Relaxed structures: NiCu

Biaxial strain was applied to NiCu in the (100) plane. Positive strain is tensile. Indices refer to the conventional cell of the ordered crystal (P4/mmm). On the cubic axes of the simpler crystal in which Ni and Cu aren't told apart, (100) is of the type {110}. The atoms and the rest of the lattice relaxed, so that the only stress is the imposed one.

NiCu (P4/mmm), +1.5% biaxial strain in the (100) plane, relaxed in PBE (Quantum ESPRESSO) (doubtful):
{"group": "Pmmm", "cell": {"a": 2.475, "b": 2.541, "c": 3.661}, "sites": [["Cu", "1h", 0.5, 0.5, 0.5], ["Ni", "1a", 0, 0, 0]]}

NiCu (P4/mmm), +3% biaxial strain in the (100) plane, relaxed in PBE (Quantum ESPRESSO) (doubtful):
{"group": "Pmmm", "cell": {"a": 2.452, "b": 2.579, "c": 3.715}, "sites": [["Cu", "1h", 0.5, 0.5, 0.5], ["Ni", "1a", 0, 0, 0]]}

NiCu (P4/mmm), +4.5% biaxial strain in the (100) plane, relaxed in PBE (Quantum ESPRESSO) (doubtful):
{"group": "Pmmm", "cell": {"a": 2.433, "b": 2.617, "c": 3.769}, "sites": [["Cu", "1h", 0.5, 0.5, 0.5], ["Ni", "1a", 0, 0, 0]]}

NiCu (P4/mmm), +4.5% biaxial strain in the (100) plane, other dimensions held, relaxed in PBE (Quantum ESPRESSO) (doubtful):
{"group": "Pmmm", "cell": {"a": 2.504, "b": 2.617, "c": 3.769}, "sites": [["Cu", "1h", 0.5, 0.5, 0.5], ["Ni", "1a", 0, 0, 0]]}
